Relaxed structures: Ba4Li3AgP4

In Ba4Li3AgP4, every P atom was replaced by As or Sb. Each began in the structure of Ba4Li3AgP4, and the atoms and the lattice relaxed within its symmetry.

Ba4Li3AgP4 (Imm2), relaxed in r2SCAN:
{"group": "Imm2", "cell": {"a": 4.51, "b": 17.573, "c": 7.808}, "sites": [["Ag", "2b", 0, 0.5, 0.6657], ["Ba", "4d", 0, 0.1247, 0.0019], ["Ba", "4d", 0, 0.3738, 0.9975], ["Li", "2a", 0, 0, 0.6691], ["Li", "4d", 0, 0.2515, 0.3332], ["P", "2a", 0, 0, 0.3377], ["P", "2b", 0, 0.5, 0.3291], ["P", "4d", 0, 0.2481, 0.6666]]}

Ba4Li3AgP4 (Imm2), relaxed in PBEsol:
{"group": "Imm2", "cell": {"a": 4.459, "b": 17.25, "c": 7.717}, "sites": [["Ag", "2b", 0, 0.5, 0.3341], ["Ba", "4d", 0, 0.1249, 0.998], ["Ba", "4d", 0, 0.3739, 0.0026], ["Li", "2a", 0, 0, 0.3307], ["Li", "4d", 0, 0.2517, 0.6668], ["P", "2a", 0, 0, 0.6639], ["P", "2b", 0, 0.5, 0.6694], ["P", "4d", 0, 0.2476, 0.3334]]}

Ba4Li3AgP4 (Imm2), relaxed in r2SCAN+rVV10:
{"group": "Imm2", "cell": {"a": 4.494, "b": 17.458, "c": 7.779}, "sites": [["Ag", "2b", 0, 0.5, 0.3344], ["Ba", "4d", 0, 0.1247, 0.998], ["Ba", "4d", 0, 0.3739, 0.0026], ["Li", "2a", 0, 0, 0.3309], ["Li", "4d", 0, 0.2515, 0.6668], ["P", "2a", 0, 0, 0.6622], ["P", "2b", 0, 0.5, 0.671], ["P", "4d", 0, 0.2482, 0.3334]]}

Ba4Li3AgAs4 (Imm2), relaxed in r2SCAN+rVV10:
{"group": "Imm2", "cell": {"a": 4.606, "b": 17.657, "c": 7.972}, "sites": [["Ag", "2b", 0, 0.5, 0.3349], ["As", "2a", 0, 0, 0.6604], ["As", "2b", 0, 0.5, 0.6725], ["As", "4d", 0, 0.2483, 0.3334], ["Ba", "4d", 0, 0.1241, 0.9969], ["Ba", "4d", 0, 0.3738, 0.0037], ["Li", "2a", 0, 0, 0.3304], ["Li", "4d", 0, 0.2521, 0.6668]]}

Ba4Li3AgSb4 (Imm2), relaxed in PBEsol:
{"group": "Imm2", "cell": {"a": 4.848, "b": 18.006, "c": 8.394}, "sites": [["Ag", "2b", 0, 0.5, 0.3345], ["Ba", "4d", 0, 0.1237, 0.9955], ["Ba", "4d", 0, 0.374, 0.0053], ["Li", "2a", 0, 0, 0.3301], ["Li", "4d", 0, 0.2535, 0.6669], ["Sb", "2a", 0, 0, 0.6636], ["Sb", "2b", 0, 0.5, 0.6691], ["Sb", "4d", 0, 0.2475, 0.3336]]}

Ba4Li3AgSb4 (Imm2), relaxed in r2SCAN+rVV10:
{"group": "Imm2", "cell": {"a": 4.881, "b": 18.289, "c": 8.452}, "sites": [["Ag", "2b", 0, 0.5, 0.3347], ["Ba", "4d", 0, 0.1236, 0.9957], ["Ba", "4d", 0, 0.374, 0.005], ["Li", "2a", 0, 0, 0.3303], ["Li", "4d", 0, 0.253, 0.6669], ["Sb", "2a", 0, 0, 0.6628], ["Sb", "2b", 0, 0.5, 0.6701], ["Sb", "4d", 0, 0.2481, 0.3336]]}

Ba4Li3AgAs4 (Imm2), held on the lattice of Ba4Li3AgP4, relaxed in r2SCAN:
{"group": "Imm2", "cell": {"a": 4.51, "b": 17.574, "c": 7.807}, "sites": [["Ag", "2b", 0, 0.5, 0.3352], ["As", "2a", 0, 0, 0.6583], ["As", "2b", 0, 0.5, 0.6744], ["As", "4d", 0, 0.2485, 0.3334], ["Ba", "4d", 0, 0.1244, 0.9977], ["Ba", "4d", 0, 0.3736, 0.0029], ["Li", "2a", 0, 0, 0.3304], ["Li", "4d", 0, 0.2516, 0.6668]]}

Ba4Li3AgAs4 (Imm2), held on the lattice of Ba4Li3AgP4, relaxed in PBEsol:
{"group": "Imm2", "cell": {"a": 4.459, "b": 17.25, "c": 7.717}, "sites": [["Ag", "2b", 0, 0.5, 0.3351], ["As", "2a", 0, 0, 0.6592], ["As", "2b", 0, 0.5, 0.6737], ["As", "4d", 0, 0.248, 0.3334], ["Ba", "4d", 0, 0.1245, 0.9975], ["Ba", "4d", 0, 0.3737, 0.0031], ["Li", "2a", 0, 0, 0.3302], ["Li", "4d", 0, 0.252, 0.6668]]}

Ba4Li3AgAs4 (Imm2), held on the lattice of Ba4Li3AgP4, relaxed in r2SCAN+rVV10:
{"group": "Imm2", "cell": {"a": 4.494, "b": 17.459, "c": 7.779}, "sites": [["Ag", "2b", 0, 0.5, 0.3352], ["As", "2a", 0, 0, 0.6582], ["As", "2b", 0, 0.5, 0.6745], ["As", "4d", 0, 0.2485, 0.3334], ["Ba", "4d", 0, 0.1244, 0.9976], ["Ba", "4d", 0, 0.3737, 0.003], ["Li", "2a", 0, 0, 0.3304], ["Li", "4d", 0, 0.2517, 0.6668]]}
